Relaxed structures: Ca2Ag3In2

Films of Ca2Ag3In2 with (100) faces were cut to different thicknesses. Each has the bulk's composition, and bare surfaces. Indices refer to the conventional cell of the ordered crystal (C2/m). The in-plane lattice was held at the bulk's, and all atoms relaxed.

Ca2Ag3In2 (C2/m), relaxed in PBEsol (GPAW):
{"group": "C2/m", "cell": {"a": 11.116, "b": 4.461, "c": 7.146, "beta": 113.66}, "sites": [["Ag", "2a", 0, 0, 0], ["Ag", "4i", 0.102, 0, 0.4306], ["Ca", "4i", 0.1384, 0.5, 0.7618], ["In", "4i", 0.1504, 0.5, 0.2333]]}

The (100) surface of Ca2Ag3In2 (C2/m), 5.1 Å film, relaxed in r2SCAN (VASP):
7
Lattice="4.5101 0 0 0 7.2065 0 0 0 16.082" pbc="T T F"
In 0 3.964 6.421
Ca 0 0.127 6.667
Ag 2.255 2.358 7.1
Ag 2.255 4.955 8.041
Ag 2.255 0.346 8.982
Ca 0 2.576 9.415
In 0 5.946 9.661

The (100) surface of Ca2Ag3In2 (C2/m), 5.1 Å film, relaxed in PBEsol (GPAW):
7
Lattice="4.4606 0 0 0 7.1444 0 0 0 16.082" pbc="T T F"
In 0 3.934 6.463
Ca 0 0.135 6.684
Ag 2.23 2.336 7.106
Ag 2.23 4.912 8.041
Ag 2.23 0.344 8.976
Ca 0 2.545 9.398
In 0 5.891 9.619

The (100) surface of Ca2Ag3In2 (C2/m), 10.2 Å film, relaxed in r2SCAN (VASP):
14
Lattice="4.5101 0 0 0 7.2065 0 0 0 21.1878" pbc="T T F"
In 0 4.02 6.352
Ca 0 0.181 6.601
Ag 2.255 2.448 7.013
Ag 2.255 5.101 7.949
Ag 2.255 0.489 8.987
Ca 0 2.657 9.434
In 0 6.028 9.556
In 2.255 1.631 11.632
Ca 2.255 5.001 11.754
Ag 0 7.17 12.201
Ag 0 2.557 13.239
Ag 0 5.21 14.175
Ca 2.255 0.271 14.586
In 2.255 3.639 14.835

The (100) surface of Ca2Ag3In2 (C2/m), 10.2 Å film, relaxed in PBEsol (GPAW) (doubtful: this method may have relaxed the cell to another structure than the given one):
14
Lattice="4.4606 0 0 0 7.1444 0 0 0 21.1878" pbc="T T F"
In 0 4.058 6.643
Ca 0 0.408 6.712
Ag 2.23 2.548 7.298
Ag 2.23 5.357 7.691
Ag 2.23 0.511 9.195
In 0 5.88 9.404
Ca 0 2.56 9.655
Ca 2.23 5.033 11.533
In 2.23 1.713 11.783
Ag 0 7.082 11.993
Ag 0 2.236 13.497
Ag 0 5.045 13.889
Ca 2.23 0.041 14.476
In 2.23 3.535 14.545

The (100) surface of Ca2Ag3In2 (C2/m), 15.3 Å film, relaxed in r2SCAN (VASP):
21
Lattice="4.5101 0 0 0 7.2065 0 0 0 26.2935" pbc="T T F"
In 0 4.01 6.342
Ca 0 0.196 6.567
Ag 2.255 2.443 7
Ag 2.255 5.114 7.882
Ag 2.255 0.476 8.976
Ca 0 2.64 9.401
In 0 6 9.486
In 2.255 1.691 11.604
Ca 2.255 5.049 11.682
Ag 0 0.058 12.093
Ag 0 2.704 13.147
Ag 0 5.349 14.2
Ca 2.255 0.358 14.612
In 2.255 3.716 14.69
In 0 6.614 16.807
Ca 0 2.767 16.893
Ag 2.255 4.931 17.318
Ag 2.255 0.293 18.412
Ag 2.255 2.964 19.294
Ca 0 5.211 19.727
In 0 1.397 19.952

The (100) surface of Ca2Ag3In2 (C2/m), 15.3 Å film, relaxed in PBEsol (GPAW):
21
Lattice="4.4606 0 0 0 7.1444 0 0 0 26.2935" pbc="T T F"
In 0 3.987 6.511
Ca 0 0.218 6.69
Ag 2.23 2.423 7.129
Ag 2.23 5.097 7.946
Ag 2.23 0.469 9.082
Ca 0 2.612 9.493
In 0 5.935 9.548
In 2.23 1.693 11.643
Ca 2.23 5.014 11.703
Ag 0 0.058 12.105
Ag 0 2.68 13.147
Ag 0 5.303 14.188
Ca 2.23 0.347 14.59
In 2.23 3.668 14.651
In 0 6.57 16.745
Ca 0 2.749 16.801
Ag 2.23 4.891 17.211
Ag 2.23 0.264 18.347
Ag 2.23 2.938 19.164
Ca 0 5.142 19.604
In 0 1.374 19.783
